Relaxed structures: In3Al4As4Sb3

One point defect at a time was put into In3Al4As4Sb3: As vacancy (site 2 of 4); In-on-Sb antisite (site 1 of 3). The perfect cell has 42 atoms. Its lattice was held, and the atoms relaxed.

A neutral In-on-Sb antisite (site 1 of 3) in In3Al4As4Sb3 (Cm), 42-atom cell, spin-polarized, relaxed in r2SCAN:
42
Lattice="0 7.4292 0 -6.4339 3.7146 0 0 -2.4764 24.5718" pbc="T T T"
Sb -2.139 1.234 0.4
Sb -4.295 4.948 0.4
Sb 0 4.955 0.407
In -2.123 1.226 3.189
In -4.311 4.94 3.189
In 0 4.982 3.199
Sb -4.263 2.462 4.398
Sb 0 2.496 4.397
Sb -2.171 6.176 4.397
Al 0 2.474 7.049
Al -4.291 2.485 7.051
Al -2.143 6.2 7.051
Sb -2.14 3.709 8.035
Sb -4.295 7.424 8.035
In 0 -0.011 8.065
In 0 0.005 10.795
In -2.145 3.714 10.912
In -4.289 7.429 10.912
As -2.135 1.232 11.786
As -4.299 4.947 11.786
As 0 4.967 11.781
In -2.156 1.246 14.403
In 0 4.942 14.4
In -4.277 4.961 14.403
As -4.299 2.483 15.299
As 0 2.469 15.298
As -2.135 6.197 15.299
Al -4.292 2.478 17.73
Al 0 2.475 17.729
Al -2.142 6.193 17.73
As 0 0.001 18.442
As -2.146 3.714 18.434
As -4.288 7.429 18.434
Al 0 0.002 20.887
Al -2.146 3.714 20.882
Al -4.288 7.429 20.882
As -2.145 1.239 21.604
As -4.289 4.954 21.604
As 0 4.952 21.591
Al 0 4.949 24.04
Al -2.144 1.238 24.056
Al -4.29 4.953 24.056

A neutral In-on-Sb antisite (site 1 of 3) in In3Al4As4Sb3 (Cm), 42-atom cell, spin-polarized, relaxed in PBEsol:
42
Lattice="0.0001 7.4098 -0.0001 -6.417 3.7048 0 -0.0004 -2.4701 24.4842" pbc="T T T"
Sb -2.132 1.232 0.404
Sb -4.285 4.936 0.404
Sb 0 4.946 0.407
In -2.11 1.218 3.18
In -4.307 4.923 3.179
In 0 4.973 3.183
Sb -4.248 2.452 4.388
Sb 0 2.501 4.389
Sb -2.17 6.157 4.388
Al -4.29 2.478 7.042
Al 0 2.456 7.042
Al -2.128 6.183 7.042
In 0 -0.003 8.041
Sb -2.138 3.703 8.014
Sb -4.28 7.408 8.014
In 0 0.001 10.757
In -2.139 3.703 10.87
In -4.278 7.408 10.87
As -2.127 1.226 11.737
As -4.291 4.931 11.737
As 0 4.954 11.734
In -2.152 1.243 14.348
In -4.265 4.948 14.348
In 0 4.926 14.346
As -4.288 2.476 15.237
As 0 2.46 15.236
As -2.129 6.181 15.237
Al -4.281 2.471 17.669
Al 0 2.467 17.669
Al -2.136 6.176 17.669
As 0 0 18.368
As -2.14 3.704 18.359
As -4.277 7.409 18.359
Al 0 0.003 20.815
Al -2.141 3.704 20.809
Al -4.276 7.409 20.809
As -2.14 1.236 21.519
As -4.278 4.941 21.519
As 0 4.94 21.502
Al 0 4.938 23.95
Al -2.139 1.236 23.971
Al -4.278 4.94 23.971
